Relaxed structures: SrCo2As2

Films of SrCo2As2 with (101) faces were cut to different thicknesses. Each has the bulk's composition, and bare surfaces. Indices refer to the conventional cell of the ordered crystal (I4/mmm). The in-plane lattice was held at the bulk's, and all atoms relaxed.

SrCo2As2 (I4/mmm), spin-polarized, relaxed in PBEsol (VASP):
{"group": "I4/mmm", "cell": {"a": 3.909, "c": 11.429}, "sites": [["As", "4e", 0, 0, 0.3559], ["Co", "4d", 0, 0.5, 0.25], ["Sr", "2a", 0, 0, 0]]}

The (101) surface of SrCo2As2 (I4/mmm), 3.7 Å film, spin-polarized, relaxed in PBEsol (VASP):
5
Lattice="3.9092 0 0 -1.9546 6.0395 0 0 0 15.633" pbc="T T F"
As 0 5.142 6.407
Co 1.955 4.318 7.136
Sr 0 1.265 7.817
Co 0 4.252 8.497
As 1.955 3.428 9.226

The (101) surface of SrCo2As2 (I4/mmm), 7.4 Å film, spin-polarized, relaxed in PBEsol (VASP):
10
Lattice="3.9092 0 0 -1.9546 6.0395 0 0 0 19.3318" pbc="T T F"
As 0 4.5 6.538
Co 1.955 3.846 7.336
Sr 0 1.202 7.412
Co 0 4.419 8.892
As 1.955 3.35 9.494
As 1.955 0.446 9.837
Co 1.955 5.417 10.439
Sr 0 2.594 11.92
Co 0 5.989 11.995
As 1.955 5.336 12.794

The (101) surface of SrCo2As2 (I4/mmm), 11.1 Å film, spin-polarized, relaxed in PBEsol (VASP):
15
Lattice="3.9092 0 0 -1.9546 6.0395 0 0 0 23.0305" pbc="T T F"
As 0 4.892 6.488
Co 1.955 4.128 7.19
Sr 0 1.271 7.524
Co 0 4.556 8.844
As 1.955 3.401 9.257
As 1.955 0.353 10.151
Co 1.955 5.243 10.637
Sr 0 2.531 11.515
Co 0 5.858 12.393
As 1.955 4.708 12.88
As 1.955 1.661 13.774
Co 0 0.505 14.186
Sr 0 3.79 15.506
Co 1.955 0.934 15.84
As 0 0.169 16.543
